Crystal record: FeAgO4 (I41/a)

This crystal was built from RuAgO4 (I41/a) by replacing Ru by Fe.

How was it computed?
The geometry is from r2SCAN (VASP, 520 eV cutoff) under symmetry constraints. Values from PBEsol (Quantum ESPRESSO) and OFR2 (VASP) follow a separate relaxation.

Computing times, on virtual CPUs of a shared Intel Xeon server
Method | k-points | One run
r2SCAN (VASP) | 6×6×6 | not given
r2SCAN (GPAW) | 6×6×6 | 27 min on 8 CPUs
PBEsol (Quantum ESPRESSO) | 6×6×6 | not given
OFR2 (VASP) | 6×6×6 | not given
PBEsol+DMFT (w2dynamics) | 8×8×8 | not given
One run is the wall time to compute the 12-atom cell from scratch, at fixed geometry with those k-points, plus any analysis of its bands, orbitals and charges, which differs between methods. DMFT's k-points and times are for primitive cells, which can have fewer atoms, and one run covers its bands and all the iterations of its loop.

A machine-learned potential finds that this structure, once disturbed, distorts and gains at least 109 meV per atom. The properties listed below are for a state with no moment on Fe. OFR2 is an orbital-free form of r2SCAN, made for metals, which takes the density's Laplacian in place of the kinetic energy density. The density of states is a broadened average over interpolated bands, and can be 20% or more from the value at the Fermi level itself.

Where are the atoms?
The crystal is tetragonal (I41/a). Its primitive cell in extended XYZ format, in Å:
12
Lattice="-4.8423 0 0 0 4.8423 0 2.4211 -2.4211 -5.9259" pbc="T T T"
O 0.673 1.222 -2.065
O -3.094 3.62 -0.898
O 1.199 0.673 -5.028
O -1.199 1.748 -3.861
O -0.673 3.62 -2.065
O -1.748 1.222 -0.898
O -1.199 -0.673 -5.028
O 1.199 3.094 -3.861
Fe 0 2.421 -2.963
Fe -2.421 2.421 0
Ag -2.421 0 -2.963
Ag 0 0 0

What does the calculation predict?
Property | r2SCAN | PBEsol | OFR2
Formation energy (eV/atom) | −0.526 | −0.596 | −0.600
Volume per atom (Å³) | 11.58 | 11.41 | 11.35
Density of states within 0.4 eV of E_F (states/eV per atom) | 0.50 | 0.49 | 0.50

It has no band gap in r2SCAN, and the states at the Fermi level are mainly Fe d and O p. In GPAW, r2SCAN gives a formation energy of −0.458 eV/atom. The hybrid HSE06 in the program VASP has no result, as it failed a test of convergence. The machine-learned potential MACE-MPA-0 has no result, as it relaxes the crystal to another structure. Dynamical mean-field theory (PBEsol+DMFT in w2dynamics; U = 7.2 eV and J = 0.82 eV on Fe d; a static U of 8 eV on O p) describes the paramagnet at 600 K. Such results depend on U and J, and some true Mott insulators stay metals. The paramagnet is a Fermi liquid. It has a mass enhancement of 1.3 and no large unscreened d moment.